Relaxed structures: TaNb4Ru5

A uniaxial stress strained TaNb4Ru5 along [001]. Positive strain is tensile. Indices refer to the conventional cell of the ordered crystal (P2/m). On the cubic axes of the simpler crystal in which Nb and Ta aren't told apart, [001] is of the type <210>. The atoms and the rest of the lattice relaxed, so that the only stress is the imposed one.

TaNb4Ru5 (P2/m), unstable to distortion according to a learned potential, relaxed in PBEsol (VASP):
{"group": "P2/m", "cell": {"a": 6.905, "b": 3.04, "c": 7.421, "beta": 96.82}, "sites": [["Nb", "2m", 0.0655, 0, 0.287], ["Nb", "2m", 0.3264, 0, 0.9039], ["Ru", "1b", 0, 0.5, 0], ["Ru", "2n", 0.2094, 0.5, 0.5817], ["Ru", "2n", 0.377, 0.5, 0.222], ["Ta", "1g", 0.5, 0, 0.5]]}

TaNb4Ru5 (P2/m), +0.8% uniaxial strain along [001], relaxed in r2SCAN (VASP):
{"group": "P2/m", "cell": {"a": 6.924, "b": 3.063, "c": 7.518, "beta": 96.59}, "sites": [["Nb", "2m", 0.0669, 0, 0.2872], ["Nb", "2m", 0.327, 0, 0.9057], ["Ru", "1b", 0, 0.5, 0], ["Ru", "2n", 0.2089, 0.5, 0.5818], ["Ru", "2n", 0.3778, 0.5, 0.224], ["Ta", "1g", 0.5, 0, 0.5]]}

TaNb4Ru5 (P2/m), +0.8% uniaxial strain along [001], relaxed in PBEsol (VASP):
{"group": "P2/m", "cell": {"a": 6.886, "b": 3.032, "c": 7.48, "beta": 96.9}, "sites": [["Nb", "2m", 0.0653, 0, 0.2868], ["Nb", "2m", 0.3262, 0, 0.9041], ["Ru", "1b", 0, 0.5, 0], ["Ru", "2n", 0.2093, 0.5, 0.5812], ["Ru", "2n", 0.3775, 0.5, 0.2222], ["Ta", "1g", 0.5, 0, 0.5]]}

TaNb4Ru5 (P2/m), +1.6% uniaxial strain along [001], relaxed in r2SCAN (VASP):
{"group": "P2/m", "cell": {"a": 6.903, "b": 3.057, "c": 7.578, "beta": 96.66}, "sites": [["Nb", "2m", 0.0667, 0, 0.287], ["Nb", "2m", 0.3268, 0, 0.9059], ["Ru", "1b", 0, 0.5, 0], ["Ru", "2n", 0.2088, 0.5, 0.5811], ["Ru", "2n", 0.3782, 0.5, 0.2242], ["Ta", "1g", 0.5, 0, 0.5]]}

TaNb4Ru5 (P2/m), +1.6% uniaxial strain along [001], relaxed in PBEsol (VASP):
{"group": "P2/m", "cell": {"a": 6.865, "b": 3.025, "c": 7.539, "beta": 96.94}, "sites": [["Nb", "2m", 0.0653, 0, 0.2866], ["Nb", "2m", 0.326, 0, 0.9044], ["Ru", "1b", 0, 0.5, 0], ["Ru", "2n", 0.209, 0.5, 0.5807], ["Ru", "2n", 0.378, 0.5, 0.2224], ["Ta", "1g", 0.5, 0, 0.5]]}

TaNb4Ru5 (P2/m), +2.4% uniaxial strain along [001], relaxed in r2SCAN (VASP):
{"group": "P2/m", "cell": {"a": 6.881, "b": 3.051, "c": 7.638, "beta": 96.66}, "sites": [["Nb", "2m", 0.0666, 0, 0.2869], ["Nb", "2m", 0.3265, 0, 0.9063], ["Ru", "1b", 0, 0.5, 0], ["Ru", "2n", 0.2085, 0.5, 0.5806], ["Ru", "2n", 0.3788, 0.5, 0.2245], ["Ta", "1g", 0.5, 0, 0.5]]}

TaNb4Ru5 (P2/m), +2.4% uniaxial strain along [001], relaxed in PBEsol (VASP):
{"group": "P2/m", "cell": {"a": 6.844, "b": 3.019, "c": 7.599, "beta": 96.97}, "sites": [["Nb", "2m", 0.0653, 0, 0.2865], ["Nb", "2m", 0.3257, 0, 0.9047], ["Ru", "1b", 0, 0.5, 0], ["Ru", "2n", 0.2087, 0.5, 0.5803], ["Ru", "2n", 0.3786, 0.5, 0.2227], ["Ta", "1g", 0.5, 0, 0.5]]}

TaNb4Ru5 (P2/m), +2.4% uniaxial strain along [001], other dimensions held, relaxed in r2SCAN (VASP):
{"group": "P2/m", "cell": {"a": 6.945, "b": 3.071, "c": 7.638, "beta": 96.64}, "sites": [["Nb", "2m", 0.067, 0, 0.287], ["Nb", "2m", 0.3271, 0, 0.9062], ["Ru", "1b", 0, 0.5, 0], ["Ru", "2n", 0.2088, 0.5, 0.5806], ["Ru", "2n", 0.3783, 0.5, 0.2248], ["Ta", "1g", 0.5, 0, 0.5]]}

TaNb4Ru5 (P2/m), +2.4% uniaxial strain along [001], other dimensions held, relaxed in PBEsol (VASP):
{"group": "P2/m", "cell": {"a": 6.907, "b": 3.04, "c": 7.599, "beta": 96.98}, "sites": [["Nb", "2m", 0.0654, 0, 0.2866], ["Nb", "2m", 0.3263, 0, 0.9046], ["Ru", "1b", 0, 0.5, 0], ["Ru", "2n", 0.2091, 0.5, 0.5802], ["Ru", "2n", 0.3781, 0.5, 0.2229], ["Ta", "1g", 0.5, 0, 0.5]]}
